Hexagonal MgHg2Se3 from first principles

This crystal was built from MgCd2Se3 (P63mc; itself made from CdSe by substitution) by replacing Cd by Hg.

Method
Structure relaxed by r2SCAN in our DFT code. Also run on that structure: G0W0@r2SCAN (VASP).

Computing times, on virtual CPUs of a shared AMD EPYC server
Method | k-points | One run
r2SCAN (our DFT code) | 6×6×1 | 47 s on 1 CPU
r2SCAN (VASP) | 6×6×1 | not given
rSCAN (VASP) | 6×6×1 | not given
OFR2 (VASP) | 6×6×1 | not given
ωB97X (VASP) | 4×4×1 | not given
HSE06 (VASP) | 4×4×1 | not given
G0W0@r2SCAN (VASP) | 3×3×1 | not given
One run is the wall time to compute the 12-atom cell from scratch, at fixed geometry with those k-points, plus any analysis of its bands, orbitals and charges, which differs between methods. Semilocal runs correct the energies, forces and stresses of HSE06 (VASP) for a coarse k-mesh, and a single run's time leaves them out.

The G0W0@r2SCAN gap is rough, as its basis and k-mesh aren't fully converged. Spin-orbit coupling is left out of the properties listed below, though the crystal holds Hg. For the thermal conductivity, force constants were fitted to randomly displaced supercells, with k-meshes of their own, for the phonons' Boltzmann equation with three-phonon, four-phonon and isotope scattering. The crystal is perfect, ordered and at its 0 K volume, and conduction and scattering by electrons are left out. With r2SCAN or PBEsol, half of about 90 measured crystals came within a fifth and nine in ten within a factor of 2, not counting the softest and most anharmonic, for which no value is given. Heat that tunnels between modes is added, by Wigner's formula. Where a gap was too narrow for Born charges, long-range dipole forces are left out, which in tests changed a value by up to about 10%. Where vibrations are sensitive to thermal motion, as here, PBEsol has typically come out a sixth too low. A random alloy can conduct several times less than an ordered one, and tens of times less if its masses differ widely. A learned potential lacks long-range dipole forces, and is typically 10 to 25% from DFT.

Properties
Property | Method and value
Band gap (eV) | r2SCAN gives 0.21, G0W0@r2SCAN gives 0.52
Formation energy (eV/atom) | r2SCAN gives −0.645
Volume per atom (Å³) | r2SCAN gives 28.48
Mean lattice thermal conductivity at 300 K (W/(m K)) | r2SCAN gives 0.92

The r2SCAN gap is so narrow that the bands may be crossed or inverted. ωB97X typically makes a semiconductor's gap 4.2 eV too wide. The hybrid ωB97X in the program VASP disagrees on the band gap, giving 4.73 eV. PBEsol in our DFT code disagrees on the mean lattice thermal conductivity at 300 K, giving 1.16 W/(m K). Local-orbital PBEsol in the program CP2K has no result, as it failed a test of convergence.

Stability
At 0 K, r2SCAN finds no imaginary vibration at the zone centre.

Structure
The crystal is hexagonal (P63mc). Its primitive cell in extended XYZ format, in Å:
12
Lattice="4.3248 0 0 -2.1624 3.7454 0 0 0 21.0995" pbc="T T T"
Mg 2.162 1.248 10.507
Mg 0 2.497 21.057
Se 2.162 1.248 6.159
Se 0 2.497 2.55
Se 2.162 1.248 13.1
Se 0 2.497 9.782
Se 2.162 1.248 20.332
Se 0 2.497 16.709
Hg 2.162 1.248 3.484
Hg 0 2.497 7.098
Hg 0 2.497 14.033
Hg 2.162 1.248 17.647